Relaxed structures: Sc4O

In Sc4O, one Sc atom in 32 (12-fold site) was replaced by Hf or W. All runs used one cell of 40 atoms, in which the atoms and the lattice relaxed.

Sc4O (Pm-3m), relaxed in r2SCAN+rVV10:
{"group": "Pm-3m", "cell": {"a": 4.538}, "sites": [["O", "1b", 0.5, 0.5, 0.5], ["Sc", "1a", 0, 0, 0], ["Sc", "3c", 0, 0.5, 0.5]]}

Sc4O (Pm-3m), relaxed in HSE03:
{"group": "Pm-3m", "cell": {"a": 4.565}, "sites": [["O", "1b", 0.5, 0.5, 0.5], ["Sc", "1a", 0, 0, 0], ["Sc", "3c", 0, 0.5, 0.5]]}

Sc4O (Pm-3m), relaxed in HSE06:
{"group": "Pm-3m", "cell": {"a": 4.565}, "sites": [["O", "1b", 0.5, 0.5, 0.5], ["Sc", "1a", 0, 0, 0], ["Sc", "3c", 0, 0.5, 0.5]]}

Hf substituting for Sc (12-fold site) in Sc4O (Pm-3m), 1 in 32, relaxed in r2SCAN:
{"group": "Pm-3m", "cell": {"a": 9.095}, "sites": [["Hf", "1a", 0, 0, 0], ["O", "8g", 0.2515, 0.2515, 0.2515], ["Sc", "1b", 0.5, 0.5, 0.5], ["Sc", "3c", 0, 0.5, 0.5], ["Sc", "3d", 0, 0, 0.5], ["Sc", "12i", 0, 0.2465, 0.2465], ["Sc", "12j", 0.2493, 0.2493, 0.5]]}

Hf substituting for Sc (12-fold site) in Sc4O (Pm-3m), 1 in 32, relaxed in PBEsol:
{"group": "Pm-3m", "cell": {"a": 8.969}, "sites": [["Hf", "1a", 0, 0, 0], ["O", "8g", 0.2509, 0.2509, 0.2509], ["Sc", "1b", 0.5, 0.5, 0.5], ["Sc", "3c", 0, 0.5, 0.5], ["Sc", "3d", 0, 0, 0.5], ["Sc", "12i", 0, 0.2468, 0.2468], ["Sc", "12j", 0.2492, 0.2492, 0.5]]}

Hf substituting for Sc (12-fold site) in Sc4O (Pm-3m), 1 in 32, relaxed in r2SCAN+rVV10:
{"group": "Pm-3m", "cell": {"a": 9.065}, "sites": [["Hf", "1a", 0, 0, 0], ["O", "8g", 0.2514, 0.2514, 0.2514], ["Sc", "1b", 0.5, 0.5, 0.5], ["Sc", "3c", 0, 0.5, 0.5], ["Sc", "3d", 0, 0, 0.5], ["Sc", "12i", 0, 0.2465, 0.2465], ["Sc", "12j", 0.2492, 0.2492, 0.5]]}

Hf substituting for Sc (12-fold site) in Sc4O (Pm-3m), 1 in 32, relaxed in HSE03:
{"group": "Pm-3m", "cell": {"a": 9.124}, "sites": [["Hf", "1a", 0, 0, 0], ["O", "8g", 0.2533, 0.2533, 0.2533], ["Sc", "1b", 0.5, 0.5, 0.5], ["Sc", "3c", 0, 0.5, 0.5], ["Sc", "3d", 0, 0, 0.5], ["Sc", "12i", 0, 0.2465, 0.2465], ["Sc", "12j", 0.2496, 0.2496, 0.5]]}

Hf substituting for Sc (12-fold site) in Sc4O (Pm-3m), 1 in 32, relaxed in HSE06:
{"group": "Pm-3m", "cell": {"a": 9.126}, "sites": [["Hf", "1a", 0, 0, 0], ["O", "8g", 0.2551, 0.2551, 0.2551], ["Sc", "1b", 0.5, 0.5, 0.5], ["Sc", "3c", 0, 0.5, 0.5], ["Sc", "3d", 0, 0, 0.5], ["Sc", "12i", 0, 0.2469, 0.2469], ["Sc", "12j", 0.2498, 0.2498, 0.5]]}

W substituting for Sc (12-fold site) in Sc4O (Pm-3m), 1 in 32, relaxed in r2SCAN:
{"group": "Pm-3m", "cell": {"a": 9.052}, "sites": [["O", "8g", 0.2486, 0.2486, 0.2486], ["Sc", "1b", 0.5, 0.5, 0.5], ["Sc", "3c", 0, 0.5, 0.5], ["Sc", "3d", 0, 0, 0.5], ["Sc", "12i", 0, 0.2407, 0.2407], ["Sc", "12j", 0.2466, 0.2466, 0.5], ["W", "1a", 0, 0, 0]]}

W substituting for Sc (12-fold site) in Sc4O (Pm-3m), 1 in 32, relaxed in PBEsol:
{"group": "Pm-3m", "cell": {"a": 8.933}, "sites": [["O", "8g", 0.249, 0.249, 0.249], ["Sc", "1b", 0.5, 0.5, 0.5], ["Sc", "3c", 0, 0.5, 0.5], ["Sc", "3d", 0, 0, 0.5], ["Sc", "12i", 0, 0.2413, 0.2413], ["Sc", "12j", 0.2468, 0.2468, 0.5], ["W", "1a", 0, 0, 0]]}

W substituting for Sc (12-fold site) in Sc4O (Pm-3m), 1 in 32, relaxed in r2SCAN+rVV10:
{"group": "Pm-3m", "cell": {"a": 9.023}, "sites": [["O", "8g", 0.2486, 0.2486, 0.2486], ["Sc", "1b", 0.5, 0.5, 0.5], ["Sc", "3c", 0, 0.5, 0.5], ["Sc", "3d", 0, 0, 0.5], ["Sc", "12i", 0, 0.2408, 0.2408], ["Sc", "12j", 0.2465, 0.2465, 0.5], ["W", "1a", 0, 0, 0]]}

W substituting for Sc (12-fold site) in Sc4O (Pm-3m), 1 in 32, relaxed in HSE03:
{"group": "Pm-3m", "cell": {"a": 9.076}, "sites": [["O", "8g", 0.2482, 0.2482, 0.2482], ["Sc", "1b", 0.5, 0.5, 0.5], ["Sc", "3c", 0, 0.5, 0.5], ["Sc", "3d", 0, 0, 0.5], ["Sc", "12i", 0, 0.2402, 0.2402], ["Sc", "12j", 0.2465, 0.2465, 0.5], ["W", "1a", 0, 0, 0]]}

W substituting for Sc (12-fold site) in Sc4O (Pm-3m), 1 in 32, relaxed in HSE06:
{"group": "Pm-3m", "cell": {"a": 9.076}, "sites": [["O", "8g", 0.2478, 0.2478, 0.2478], ["Sc", "1b", 0.5, 0.5, 0.5], ["Sc", "3c", 0, 0.5, 0.5], ["Sc", "3d", 0, 0, 0.5], ["Sc", "12i", 0, 0.2397, 0.2397], ["Sc", "12j", 0.2464, 0.2464, 0.5], ["W", "1a", 0, 0, 0]]}
